Relaxed structures: ZrVSe4

Biaxial strain was applied to ZrVSe4 in the (001) plane. Positive strain is tensile. Indices refer to the conventional cell of the ordered crystal (Pc). The atoms and the rest of the lattice relaxed, so that the only stress is the imposed one.

ZrVSe4 (Pc), -1.2% biaxial strain in the (001) plane, spin-polarized, relaxed in PBEsol:
{"group": "Pc", "cell": {"a": 6.161, "b": 6.245, "c": 6.615, "beta": 99.31}, "sites": [["Se", "2a", 0.0863, 0.4252, 0.3573], ["Se", "2a", 0.4102, 0.0185, 0.9829], ["Se", "2a", 0.5647, 0.4875, 0.0065], ["Se", "2a", 0.9418, 0.1031, 0.6632], ["V", "2a", 0.2915, 0.3152, 0.7008], ["Zr", "2a", 0.7056, 0.1834, 0.2893]]}

ZrVSe4 (Pc), -2.4% biaxial strain in the (001) plane, spin-polarized, relaxed in PBEsol:
{"group": "Pc", "cell": {"a": 6.085, "b": 6.169, "c": 6.687, "beta": 99.25}, "sites": [["Se", "2a", 0.0863, 0.4282, 0.3604], ["Se", "2a", 0.4062, 0.0195, 0.9831], ["Se", "2a", 0.5688, 0.4864, 0.0068], ["Se", "2a", 0.9415, 0.1016, 0.6596], ["V", "2a", 0.2944, 0.3155, 0.7006], ["Zr", "2a", 0.7028, 0.1829, 0.2896]]}

ZrVSe4 (Pc), -3.6% biaxial strain in the (001) plane, spin-polarized, relaxed in PBEsol:
{"group": "Pc", "cell": {"a": 6.01, "b": 6.093, "c": 6.76, "beta": 99.23}, "sites": [["Se", "2a", 0.0865, 0.431, 0.3632], ["Se", "2a", 0.402, 0.0207, 0.9831], ["Se", "2a", 0.5732, 0.4853, 0.0073], ["Se", "2a", 0.9409, 0.1006, 0.6564], ["V", "2a", 0.2974, 0.316, 0.7003], ["Zr", "2a", 0.7, 0.1824, 0.2897]]}

ZrVSe4 (Pc), -3.6% biaxial strain in the (001) plane, other dimensions held, spin-polarized, relaxed in PBEsol:
{"group": "Pc", "cell": {"a": 6.014, "b": 6.093, "c": 6.536, "beta": 99.09}, "sites": [["Se", "2a", 0.0928, 0.4118, 0.3436], ["Se", "2a", 0.3959, 0.0257, 0.9893], ["Se", "2a", 0.5758, 0.4795, 0.0016], ["Se", "2a", 0.9358, 0.1185, 0.6768], ["V", "2a", 0.2987, 0.3152, 0.6938], ["Zr", "2a", 0.701, 0.1788, 0.2949]]}
